Relaxed structures: LaSn2Sb

In LaSn2Sb, every Sn atom was replaced by Al, Zn or Ga. Each began in the structure of LaSn2Sb, and the atoms and the lattice relaxed within its symmetry.

LaSn2Sb (P4/mmm), relaxed in rev-vdW-DF2 (VASP):
{"group": "P4/mmm", "cell": {"a": 4.693, "c": 5.015}, "sites": [["La", "1a", 0, 0, 0], ["Sb", "1c", 0.5, 0.5, 0], ["Sn", "2e", 0, 0.5, 0.5]]}

LaSn2Sb (P4/mmm), relaxed in r2SCAN+SOC (our DFT code):
{"group": "P4/mmm", "cell": {"a": 4.677, "c": 5.125}, "sites": [["La", "1a", 0, 0, 0], ["Sb", "1c", 0.5, 0.5, 0], ["Sn", "2e", 0, 0.5, 0.5]]}

LaSn2Sb (P4/mmm), relaxed in HSE06 (our DFT code):
{"group": "P4/mmm", "cell": {"a": 4.702, "c": 4.98}, "sites": [["La", "1a", 0, 0, 0], ["Sb", "1c", 0.5, 0.5, 0], ["Sn", "2e", 0, 0.5, 0.5]]}

LaSn2Sb (P4/mmm), relaxed in HSE12s (our DFT code):
{"group": "P4/mmm", "cell": {"a": 4.7, "c": 5.002}, "sites": [["La", "1a", 0, 0, 0], ["Sb", "1c", 0.5, 0.5, 0], ["Sn", "2e", 0, 0.5, 0.5]]}

LaAl2Sb (P4/mmm), unstable to distortion according to a learned potential, relaxed in PBEsol (our DFT code):
{"group": "P4/mmm", "cell": {"a": 4.524, "c": 4.54}, "sites": [["Al", "2e", 0, 0.5, 0.5], ["La", "1a", 0, 0, 0], ["Sb", "1c", 0.5, 0.5, 0]]}

LaAl2Sb (P4/mmm), unstable to distortion according to a learned potential, relaxed in r2SCAN+SOC (our DFT code):
{"group": "P4/mmm", "cell": {"a": 4.583, "c": 4.593}, "sites": [["Al", "2e", 0, 0.5, 0.5], ["La", "1a", 0, 0, 0], ["Sb", "1c", 0.5, 0.5, 0]]}

LaAl2Sb (P4/mmm), unstable to distortion according to a learned potential, relaxed in HSE06 (our DFT code):
{"group": "P4/mmm", "cell": {"a": 4.607, "c": 4.506}, "sites": [["Al", "2e", 0, 0.5, 0.5], ["La", "1a", 0, 0, 0], ["Sb", "1c", 0.5, 0.5, 0]]}

LaAl2Sb (P4/mmm), unstable to distortion according to a learned potential, relaxed in HSE12s (our DFT code):
{"group": "P4/mmm", "cell": {"a": 4.611, "c": 4.508}, "sites": [["Al", "2e", 0, 0.5, 0.5], ["La", "1a", 0, 0, 0], ["Sb", "1c", 0.5, 0.5, 0]]}

LaZn2Sb (P4/mmm), unstable to distortion according to a learned potential, relaxed in PBEsol (our DFT code):
{"group": "P4/mmm", "cell": {"a": 4.461, "c": 4.581}, "sites": [["La", "1a", 0, 0, 0], ["Sb", "1c", 0.5, 0.5, 0], ["Zn", "2e", 0, 0.5, 0.5]]}

LaZn2Sb (P4/mmm), unstable to distortion according to a learned potential, relaxed in r2SCAN+SOC (our DFT code):
{"group": "P4/mmm", "cell": {"a": 4.515, "c": 4.692}, "sites": [["La", "1a", 0, 0, 0], ["Sb", "1c", 0.5, 0.5, 0], ["Zn", "2e", 0, 0.5, 0.5]]}

LaZn2Sb (P4/mmm), unstable to distortion according to a learned potential, relaxed in HSE06 (our DFT code):
{"group": "P4/mmm", "cell": {"a": 4.506, "c": 4.765}, "sites": [["La", "1a", 0, 0, 0], ["Sb", "1c", 0.5, 0.5, 0], ["Zn", "2e", 0, 0.5, 0.5]]}

LaZn2Sb (P4/mmm), unstable to distortion according to a learned potential, relaxed in HSE12s (our DFT code):
{"group": "P4/mmm", "cell": {"a": 4.514, "c": 4.783}, "sites": [["La", "1a", 0, 0, 0], ["Sb", "1c", 0.5, 0.5, 0], ["Zn", "2e", 0, 0.5, 0.5]]}

LaGa2Sb (P4/mmm), unstable to distortion according to a learned potential, relaxed in PBEsol (our DFT code):
{"group": "P4/mmm", "cell": {"a": 4.568, "c": 4.435}, "sites": [["Ga", "2e", 0, 0.5, 0.5], ["La", "1a", 0, 0, 0], ["Sb", "1c", 0.5, 0.5, 0]]}

LaGa2Sb (P4/mmm), unstable to distortion according to a learned potential, relaxed in rev-vdW-DF2 (VASP):
{"group": "P4/mmm", "cell": {"a": 4.627, "c": 4.489}, "sites": [["Ga", "2e", 0, 0.5, 0.5], ["La", "1a", 0, 0, 0], ["Sb", "1c", 0.5, 0.5, 0]]}

LaGa2Sb (P4/mmm), unstable to distortion according to a learned potential, relaxed in r2SCAN+SOC (our DFT code):
{"group": "P4/mmm", "cell": {"a": 4.636, "c": 4.501}, "sites": [["Ga", "2e", 0, 0.5, 0.5], ["La", "1a", 0, 0, 0], ["Sb", "1c", 0.5, 0.5, 0]]}

LaGa2Sb (P4/mmm), unstable to distortion according to a learned potential, relaxed in HSE06 (our DFT code):
{"group": "P4/mmm", "cell": {"a": 4.63, "c": 4.497}, "sites": [["Ga", "2e", 0, 0.5, 0.5], ["La", "1a", 0, 0, 0], ["Sb", "1c", 0.5, 0.5, 0]]}

LaGa2Sb (P4/mmm), unstable to distortion according to a learned potential, relaxed in HSE12s (our DFT code):
{"group": "P4/mmm", "cell": {"a": 4.635, "c": 4.503}, "sites": [["Ga", "2e", 0, 0.5, 0.5], ["La", "1a", 0, 0, 0], ["Sb", "1c", 0.5, 0.5, 0]]}

LaAl2Sb (P4/mmm), held on the lattice of LaSn2Sb, relaxed in r2SCAN (our DFT code):
{"group": "P4/mmm", "cell": {"a": 4.679, "c": 5.118}, "sites": [["Al", "2e", 0, 0.5, 0.5], ["La", "1a", 0, 0, 0], ["Sb", "1c", 0.5, 0.5, 0]]}

LaAl2Sb (P4/mmm), held on the lattice of LaSn2Sb, relaxed in PBEsol (our DFT code):
{"group": "P4/mmm", "cell": {"a": 4.655, "c": 4.928}, "sites": [["Al", "2e", 0, 0.5, 0.5], ["La", "1a", 0, 0, 0], ["Sb", "1c", 0.5, 0.5, 0]]}

LaAl2Sb (P4/mmm), held on the lattice of LaSn2Sb, relaxed in r2SCAN+SOC (our DFT code):
{"group": "P4/mmm", "cell": {"a": 4.677, "c": 5.125}, "sites": [["Al", "2e", 0, 0.5, 0.5], ["La", "1a", 0, 0, 0], ["Sb", "1c", 0.5, 0.5, 0]]}

LaAl2Sb (P4/mmm), held on the lattice of LaSn2Sb, relaxed in HSE06 (our DFT code):
{"group": "P4/mmm", "cell": {"a": 4.702, "c": 4.98}, "sites": [["Al", "2e", 0, 0.5, 0.5], ["La", "1a", 0, 0, 0], ["Sb", "1c", 0.5, 0.5, 0]]}

LaAl2Sb (P4/mmm), held on the lattice of LaSn2Sb, relaxed in HSE12s (our DFT code):
{"group": "P4/mmm", "cell": {"a": 4.7, "c": 5.002}, "sites": [["Al", "2e", 0, 0.5, 0.5], ["La", "1a", 0, 0, 0], ["Sb", "1c", 0.5, 0.5, 0]]}
